Computed properties of Sn2GeSiO8 (P3m1)

The starting structure is that of SiO2 (P6_3/mmc), with 1/2 of the Si replaced by Sn and 1/4 of the Si replaced by Ge in one ordered arrangement.

How was it computed?
VASP relaxed the cell in PBEsol, with PBE PAW potentials (O, Si, Ge_d, Sn_d), a 520 eV cutoff, Gaussian smearing of 0.02 eV. That geometry also served for the hybrid HSE06@PBE (GPAW). A copy was also relaxed with the machine-learned potential MACE-MPA-0.

Computing times, on virtual CPUs of a shared server
Method | k-points | One run
PBEsol (VASP) | 5×5×3 | not given
r2SCAN (VASP) | 5×5×3 | not given
HSE06@PBE (GPAW) | 3×3×2 | 3 min on 4 CPUs
MACE-MPA-0 | n/a | under 1 s on 1 CPU
One run is the wall time to compute the 12-atom cell from scratch, at fixed geometry with those k-points, plus any analysis of its bands, orbitals and charges, which differs between methods.

A machine-learned potential finds that this structure, once disturbed, distorts and gains at least 173 meV per atom.

Where are the atoms?
The crystal is trigonal (P3m1). Its primitive cell in extended XYZ format, in Å:
12
Lattice="5.7013 0 0 -2.8506 4.9374 0 0 0 9.8892" pbc="T T T"
O 1.479 0.854 0.029
O 2.851 3.298 4.914
O 4.281 0.82 4.914
O 4.222 0.854 0.029
O 0 0 7.727
O 2.851 1.646 2.126
O 1.42 0.82 4.914
O 2.851 3.23 0.029
Si 2.851 1.646 0.512
Ge 0 0 9.45
Sn 2.851 1.646 4.034
Sn 0 0 5.822

What does the calculation predict?
Property | PBEsol | HSE06@PBE | MACE-MPA-0
Band gap (eV) | 1.78 | 3.70 | n/a
Formation energy (eV/atom) | −1.632 | n/a | −1.742
Volume per atom (Å³) | 23.20 | n/a | 23.76
Harmonic-mean electron mass (m_e) | 0.366 | n/a | n/a

In PBEsol the gap is direct; the valence edge is mainly O p; the conduction edge is mainly Sn s and O s.

What is known of its stability?
At 0 K, MACE-MPA-0 finds it unstable, with imaginary vibration at the zone centre (down to 214i cm⁻¹).